Relaxed structures: RhCo

A uniaxial stress strained RhCo along [11-20]. Positive strain is tensile. The atoms and the rest of the lattice relaxed, so that the only stress is the imposed one.

RhCo (P-3m1), -1% uniaxial strain along [11-20], spin-polarized, relaxed in PBE (GPAW):
{"group": "C2/m", "cell": {"a": 4.611, "b": 2.627, "c": 8.407, "beta": 90.03}, "sites": [["Co", "4i", 0.1654, 0.5, 0.6146], ["Rh", "4i", 0.1661, 0.5, 0.1369]]}

RhCo (P-3m1), -0.5% uniaxial strain along [11-20], spin-polarized, relaxed in PBE (GPAW):
{"group": "C2/m", "cell": {"a": 4.603, "b": 2.64, "c": 8.398, "beta": 90.02}, "sites": [["Co", "4i", 0.166, 0.5, 0.6146], ["Rh", "4i", 0.1664, 0.5, 0.1369]]}

RhCo (P-3m1), +0.5% uniaxial strain along [11-20], spin-polarized, relaxed in PBE (GPAW):
{"group": "C2/m", "cell": {"a": 4.589, "b": 2.667, "c": 8.379, "beta": 90.02}, "sites": [["Co", "4i", 0.1673, 0.5, 0.3854], ["Rh", "4i", 0.1669, 0.5, 0.863]]}

RhCo (P-3m1), +1% uniaxial strain along [11-20], spin-polarized, relaxed in PBE (GPAW):
{"group": "C2/m", "cell": {"a": 4.581, "b": 2.68, "c": 8.37, "beta": 90.03}, "sites": [["Co", "4i", 0.168, 0.5, 0.3854], ["Rh", "4i", 0.1672, 0.5, 0.863]]}

RhCo (P-3m1), +1% uniaxial strain along [11-20], other dimensions held, spin-polarized, relaxed in PBE (GPAW):
{"group": "C2/m", "cell": {"a": 4.596, "b": 2.68, "c": 8.388, "beta": 90.0}, "sites": [["Co", "4i", 0.1677, 0.5, 0.6146], ["Rh", "4i", 0.167, 0.5, 0.137]]}
